Relaxed structures: C5FeSe5

In C5FeSe5, every Se atom was replaced by S or Te. Each began in the structure of C5FeSe5, and the atoms and the lattice relaxed within its symmetry.

C5FeTe5 (C2/c), unstable to distortion according to a learned potential, relaxed in rVV10:
{"group": "C2/c", "cell": {"a": 13.747, "b": 7.94, "c": 12.335, "beta": 116.95}, "sites": [["C", "4e", 0, 0.0411, 0.25], ["C", "8f", 0.076, 0.3021, 0.8855], ["C", "8f", 0.0942, 0.1498, 0.6863], ["Fe", "4e", 0, 0.1858, 0.75], ["Te", "4e", 0, 0.284, 0.25], ["Te", "8f", 0.1493, 0.4069, 0.0445], ["Te", "8f", 0.1772, 0.0857, 0.602]]}

C5FeTe5 (C2/c), held on the lattice of C5FeSe5, relaxed in r2SCAN+rVV10:
{"group": "C2/c", "cell": {"a": 13.56, "b": 7.682, "c": 11.357, "beta": 114.02}, "sites": [["C", "4e", 0, 0.0553, 0.25], ["C", "8f", 0.0639, 0.1173, 0.1951], ["C", "8f", 0.0756, 0.4373, 0.3827], ["Fe", "4e", 0, 0.3034, 0.25], ["Te", "4e", 0, 0.3547, 0.75], ["Te", "8f", 0.1561, 0.076, 0.0995], ["Te", "8f", 0.1747, 0.4134, 0.5647]]}

C5FeTe5 (C2/c), held on the lattice of C5FeSe5, relaxed in rVV10:
{"group": "C2/c", "cell": {"a": 13.488, "b": 7.664, "c": 11.284, "beta": 113.55}, "sites": [["C", "4e", 0, 0.0522, 0.25], ["C", "8f", 0.0642, 0.1156, 0.1936], ["C", "8f", 0.075, 0.442, 0.3834], ["Fe", "4e", 0, 0.304, 0.25], ["Te", "4e", 0, 0.3433, 0.75], ["Te", "8f", 0.159, 0.069, 0.0959], ["Te", "8f", 0.1754, 0.418, 0.569]]}
